Relaxed structures: KTe

In KTe, one K atom in 18 (site 1 of 2) was replaced by Rb or Sr. All runs used one cell of 36 atoms, in which the atoms and the lattice relaxed.

KTe (P-62m), relaxed in r2SCAN (VASP):
{"group": "P-62m", "cell": {"a": 9.565, "c": 6.538}, "sites": [["K", "3f", 0, 0.3197, 0], ["K", "3g", 0, 0.6536, 0.5], ["Te", "2e", 0, 0, 0.2856], ["Te", "4h", "1/3", "2/3", 0.2155]]}

KTe (P-62m), relaxed in PBEsol (VASP):
{"group": "P-62m", "cell": {"a": 9.519, "c": 6.301}, "sites": [["K", "3f", 0, 0.6571, 0], ["K", "3g", 0, 0.3236, 0.5], ["Te", "2e", 0, 0, 0.2233], ["Te", "4h", "1/3", "2/3", 0.2758]]}

KTe (P-62m), relaxed in r2SCANh (VASP):
{"group": "P-62m", "cell": {"a": 9.542, "c": 6.544}, "sites": [["K", "3f", 0, 0.319, 0], ["K", "3g", 0, 0.6529, 0.5], ["Te", "2e", 0, 0, 0.2872], ["Te", "4h", "1/3", "2/3", 0.2139]]}

KTe (started in P-62m), relaxed in HSE06 (VASP):
{"group": "P31m", "cell": {"a": 9.614, "c": 6.496}, "sites": [["K", "3c", 0, 0.3202, 0], ["K", "3c", 0, 0.6539, 0.5001], ["Te", "1a", 0, 0, 0.2855], ["Te", "1a", 0, 0, 0.7143], ["Te", "2b", "1/3", "2/3", 0.2154], ["Te", "2b", "1/3", "2/3", 0.7847]]}

Rb substituting for K (site 1 of 2) in KTe (P-62m), 1 in 18, relaxed in r2SCAN (VASP):
36
Lattice="-4.8003 8.3046 6.539 -4.8003 -8.3046 6.539 9.6007 0 6.5392" pbc="T T T"
Te -0.058 0 1.887
Te -0.007 0 4.687
K -1.546 -2.635 6.545
K 3.064 0 6.548
K -1.546 2.635 6.545
Te 0.041 -5.47 7.946
Te 4.804 -2.761 7.946
Te 4.804 2.761 7.946
Te 0.041 5.47 7.946
Te -4.809 -2.759 7.955
Te -4.809 2.759 7.955
Te -0.003 0 8.414
K -3.129 -5.446 9.801
K 1.672 -2.862 9.816
K -3.32 0 9.82
K 6.259 0 9.82
K 1.672 2.862 9.816
K -3.129 5.446 9.801
Te -0.003 0 11.217
Te -0.002 -5.551 11.667
Te -4.761 -2.837 11.664
Te 4.799 -2.776 11.675
Te -4.761 2.837 11.664
Te 4.799 2.776 11.675
Te -0.002 5.551 11.667
K 3.252 -5.644 13.079
K -1.516 -2.672 13.071
Rb -6.533 0 13.07
K 3.071 0 13.08
K -1.516 2.672 13.071
K 3.252 5.644 13.079
Te -0.005 0 14.923
K 1.659 -2.877 16.345
K -3.338 0 16.327
K 1.659 2.877 16.345
Te -0.056 0 17.724

Rb substituting for K (site 1 of 2) in KTe (P-62m), 1 in 18, relaxed in PBEsol (VASP):
36
Lattice="-4.7756 8.2672 6.2917 -4.7756 -8.2672 6.2917 9.5533 0 6.2932" pbc="T T T"
Te -0.036 0 1.742
Te -0.008 0 4.555
K -1.569 -2.642 6.3
K 3.072 0 6.313
K -1.569 2.642 6.3
Te 0.049 -5.411 7.705
Te -4.825 -2.694 7.717
Te 4.793 -2.741 7.705
Te -4.825 2.694 7.717
Te 4.793 2.741 7.705
Te 0.049 5.411 7.705
Te -0.007 0 8.041
K -3.128 -5.453 9.414
K 6.266 0 9.448
K -3.128 5.453 9.414
K 1.645 -2.819 9.454
K -3.278 0 9.454
K 1.645 2.819 9.454
Te -0.039 0 10.855
Te -0.016 -5.577 11.164
Te -4.707 -2.864 11.163
Te 4.77 -2.785 11.179
Te 4.77 2.785 11.179
Te -4.707 2.864 11.163
Te -0.016 5.577 11.164
K 3.216 -5.588 12.589
K -1.513 -2.712 12.584
Rb -6.419 0 12.567
K 3.075 0 12.551
K -1.513 2.712 12.584
K 3.216 5.588 12.589
Te 0.017 0 14.311
K 1.637 -2.833 15.738
K -3.268 0 15.703
K 1.637 2.833 15.738
Te -0.038 0 17.125

Rb substituting for K (site 1 of 2) in KTe (P-62m), 1 in 18, relaxed in r2SCANh (VASP):
36
Lattice="-4.7891 8.2846 6.5469 -4.7891 -8.2846 6.5469 9.5785 0 6.5471" pbc="T T T"
Te -0.057 0 1.901
Te -0.007 0 4.683
K -1.539 -2.622 6.554
K 3.051 0 6.554
K -1.539 2.622 6.554
Te 0.04 -5.458 7.944
Te 4.793 -2.756 7.945
Te 4.793 2.756 7.945
Te 0.04 5.458 7.944
Te -4.796 -2.756 7.953
Te -4.796 2.756 7.953
Te -0.001 0 8.434
K -3.117 -5.426 9.817
K 1.672 -2.862 9.827
K -3.318 0 9.831
K 6.236 0 9.831
K 1.672 2.862 9.827
K -3.117 5.426 9.817
Te -0.003 0 11.22
Te 0 -5.538 11.691
Te -4.753 -2.827 11.689
Te 4.787 -2.767 11.7
Te -4.753 2.827 11.689
Te 4.787 2.767 11.7
Te 0 5.538 11.691
K 3.249 -5.638 13.095
K -1.509 -2.658 13.087
Rb -6.529 0 13.086
K 3.057 0 13.093
K -1.509 2.658 13.087
K 3.249 5.638 13.095
Te -0.004 0 14.952
K -3.336 0 16.346
K 1.659 -2.878 16.365
K 1.659 2.878 16.365
Te -0.056 0 17.734

Rb substituting for K (site 1 of 2) in KTe (P-62m), 1 in 18, relaxed in HSE06 (VASP):
36
Lattice="-4.8236 8.3478 6.4988 -4.8236 -8.3478 6.4988 9.6481 0 6.4994" pbc="T T T"
Te -0.054 0 1.876
Te -0.006 0 4.659
K -1.554 -2.654 6.505
K 3.086 0 6.506
K -1.554 2.654 6.505
Te 0.038 -5.503 7.896
Te -4.832 -2.776 7.903
Te 4.827 -2.777 7.897
Te -4.832 2.776 7.903
Te 4.827 2.777 7.897
Te 0.038 5.503 7.896
Te -0.002 0 8.361
K -3.147 -5.473 9.747
K -3.147 5.473 9.747
K 1.678 -2.876 9.753
K -3.333 0 9.756
K 6.294 0 9.757
K 1.678 2.876 9.753
Te -0.004 0 11.148
Te 0 -5.58 11.596
Te -4.788 -2.845 11.594
Te 4.822 -2.788 11.603
Te -4.788 2.845 11.594
Te 4.822 2.788 11.603
Te 0 5.58 11.596
K 3.268 -5.671 12.998
K -1.527 -2.688 12.992
Rb -6.56 0 12.995
K 3.09 0 12.997
K -1.527 2.688 12.992
K 3.268 5.671 12.998
Te -0.003 0 14.833
K 1.666 -2.891 16.243
K -3.346 0 16.231
K 1.666 2.891 16.243
Te -0.049 0 17.617

Sr substituting for K (site 1 of 2) in KTe (P-62m), 1 in 18, relaxed in r2SCAN (VASP):
36
Lattice="-4.7611 8.2788 6.437 -4.7611 -8.2788 6.437 9.5376 0 6.4484" pbc="T T T"
Te 0.117 0 1.665
Te 0.031 0 4.818
K 3.118 0 6.395
K -1.507 -2.706 6.46
K -1.507 2.706 6.46
Te 4.745 -2.744 7.821
Te 4.745 2.744 7.821
Te -0.127 -5.726 7.866
Te -4.726 -2.799 7.861
Te -4.726 2.799 7.861
Te -0.127 5.726 7.866
Te 0.043 0 8.077
K -3.136 0 9.57
K 1.631 -2.74 9.689
K 6.37 0 9.681
K 1.631 2.74 9.689
K -3.21 -5.448 9.751
K -3.21 5.448 9.751
Te 0.009 0 11.234
Te 0.046 -5.442 11.439
Te 0.046 5.442 11.439
Te 4.814 -2.761 11.486
Te -4.892 -2.565 11.475
Te -4.892 2.565 11.475
Te 4.814 2.761 11.486
K 3.274 -5.618 12.884
K -1.572 -2.631 12.88
Sr -6.539 0 12.883
K 3.114 0 12.886
K -1.572 2.631 12.88
K 3.274 5.618 12.884
Te 0.04 0 14.512
K 1.571 -2.825 16
K 1.571 2.825 16
K -3.105 0 16.177
Te 0.141 0 17.667

Sr substituting for K (site 1 of 2) in KTe (P-62m), 1 in 18, relaxed in PBEsol (VASP):
36
Lattice="-4.727 8.2085 6.235 -4.727 -8.2085 6.235 9.4692 0 6.2461" pbc="T T T"
Te 0.121 0 1.588
Te 0.021 0 4.688
K 3.132 0 6.166
K -1.514 -2.742 6.26
K -1.514 2.742 6.26
Te -0.13 -5.716 7.716
Te -4.682 -2.793 7.695
Te 4.687 -2.704 7.651
Te 4.687 2.704 7.651
Te -4.682 2.793 7.695
Te -0.13 5.716 7.716
Te 0.037 0 7.801
K -3.112 0 9.265
K 1.624 -2.705 9.375
K 6.328 0 9.367
K 1.624 2.705 9.375
K -3.187 -5.409 9.457
K -3.187 5.409 9.457
Te 0.013 0 10.906
Te 0.056 -5.355 10.995
Te 4.795 -2.733 11.045
Te -4.869 -2.522 11.029
Te -4.869 2.522 11.029
Te 4.795 2.733 11.045
Te 0.056 5.355 10.995
K 3.231 -5.533 12.481
K -1.601 -2.636 12.486
Sr -6.447 0 12.475
K 3.146 0 12.486
K -1.601 2.636 12.486
K 3.231 5.533 12.481
Te 0.046 0 14.029
K 1.556 -2.801 15.494
K 1.556 2.801 15.494
K -3.064 0 15.687
Te 0.143 0 17.135

Sr substituting for K (site 1 of 2) in KTe (P-62m), 1 in 18, relaxed in HSE06 (VASP):
36
Lattice="-4.7838 8.3221 6.3897 -4.7838 -8.3221 6.3897 9.5841 0 6.4019" pbc="T T T"
Te 0.126 0 1.647
Te 0.039 0 4.783
K -1.516 -2.723 6.413
K 3.137 0 6.355
K -1.516 2.723 6.413
Te -0.136 -5.769 7.804
Te -4.747 -2.813 7.805
Te 4.773 -2.764 7.763
Te -4.747 2.813 7.805
Te 4.773 2.764 7.763
Te -0.136 5.769 7.804
Te 0.04 0 8
K -3.136 0 9.5
K 1.638 -2.734 9.631
K 6.408 0 9.613
K 1.638 2.734 9.631
K -3.225 -5.483 9.673
K -3.225 5.483 9.673
Te 0.014 0 11.179
Te 0.044 -5.473 11.351
Te 4.838 -2.773 11.404
Te -4.925 -2.566 11.389
Te -4.925 2.566 11.389
Te 4.838 2.773 11.404
Te 0.044 5.473 11.351
K 3.295 -5.646 12.788
K -1.581 -2.647 12.788
Sr -6.573 0 12.784
K 3.138 0 12.801
K -1.581 2.647 12.788
K 3.295 5.646 12.788
Te 0.041 0 14.4
K 1.574 -2.836 15.88
K 1.574 2.836 15.88
K -3.116 0 16.057
Te 0.145 0 17.542
